KNaIn2Si2 (P4mm)

This crystal was built from KNaAl2Si2 (P4mm) by replacing Al by In.

Method
The geometry is from r2SCAN (our DFT code, 500 eV cutoff) under symmetry constraints. Values from PBEsol (our DFT code), the machine-learned potential PET-OMat-S and LDA (GPAW) follow a separate relaxation.

Computing times, on virtual CPUs of a shared AMD EPYC server
Method | k-points | One run
r2SCAN (our DFT code) | 9×9×5 | 47 s on 1 CPU
r2SCAN (VASP) | 9×9×5 | not given
PBEsol (our DFT code) | 9×9×5 | 37 s on 1 CPU
LDA (GPAW) | 9×9×5 | not given
LAK (VASP) | 9×9×5 | not given
HSEsol (VASP) | 5×5×3 | not given
HSE06 (VASP) | 8×8×6 | not given
PET-OMat-S | n/a | under 1 s on 1 CPU
One run is the wall time to compute the 6-atom cell from scratch, at fixed geometry with those k-points, plus any analysis of its bands, orbitals and charges, which differs between methods. HSE06 (VASP) takes its exact exchange from every second k-point along each axis.

The density of states is a broadened average over interpolated bands, and can be 20% or more from the value at the Fermi level itself.

Structure
Tetragonal, P4mm (No. 99), with a = 4.505 Å, c = 7.896 Å
Na 1b (1/2, 1/2, 0.289)
In 2c (0, 1/2, 0.632)
Si 1a (0, 0, 0.421), 1b (1/2, 1/2, 0.842)
K 1a (0, 0, 0.993)

Properties
Property | r2SCAN | PBEsol | PET-OMat-S | LDA
Formation energy (eV/atom) | −0.023 | 0.026 | 0.040 | −0.002
Volume per atom (Å³) | 26.71 | 26.13 | 27.77 | 24.87
Bulk modulus (GPa) | n/a | 29 | 26 | n/a
Density of states at E_F (states/eV per atom) | 0.17 | 0.18 | n/a | 0.17
Shear modulus (GPa) | n/a | 12 | 12 | n/a
Debye temperature from elasticity (K) | n/a | 201 | 203 | n/a

It has no band gap in r2SCAN, and the states at the Fermi level are mainly Si p and In s. It has none in HSE06 either. With 13×13×7 k-points in place of 9×9×5, r2SCAN gives a density of states at E_F of 0.21 states/eV per atom. TM in the program VASP has no result, as its relaxation didn't settle in 14 steps.

Stability
At 0 K, PBEsol finds no imaginary vibration at the zone centre.